Relaxed structures: CoNiSi4

The amount of As in CoNiSi4 was varied, by putting it in place of one Si atom (10-fold site) in cells of 24 and 6 atoms. In each cell the atoms and the lattice relaxed.

As substituting for Si (10-fold site) in CoNiSi4 (R-3m), 6.25% As, relaxed in LDA (VASP):
{"group": "R3m", "cell": {"a": 7.539, "c": 18.487}, "sites": [["As", "3a", 0, 0, 0.8735], ["Co", "3a", 0, 0, 0.5005], ["Co", "9b", 0.1679, 0.3358, 0.833], ["Ni", "3a", 0, 0, 0.0013], ["Ni", "9b", 0.1672, 0.3345, 0.3332], ["Si", "3a", 0, 0, 0.1271], ["Si", "3a", 0, 0, 0.3771], ["Si", "3a", 0, 0, 0.623], ["Si", "9b", 0.0003, 0.5001, 0.3768], ["Si", "9b", 0.0057, 0.5028, 0.1253], ["Si", "9b", 0.1669, 0.3338, 0.2065], ["Si", "9b", 0.1699, 0.3398, 0.9576]]}

As substituting for Si (10-fold site) in CoNiSi4 (R-3m), 25% As, relaxed in LDA (VASP):
6
Lattice="-3.8275 0 0 1.9137 3.3147 0 1.9137 -1.1049 -6.273" pbc="T T T"
Co 0 2.21 -6.237
Si 1.914 1.105 -5.443
Si 0 2.21 -3.95
Ni 1.914 1.105 -3.16
Si 0 0 -2.41
As -1.914 1.105 -0.756
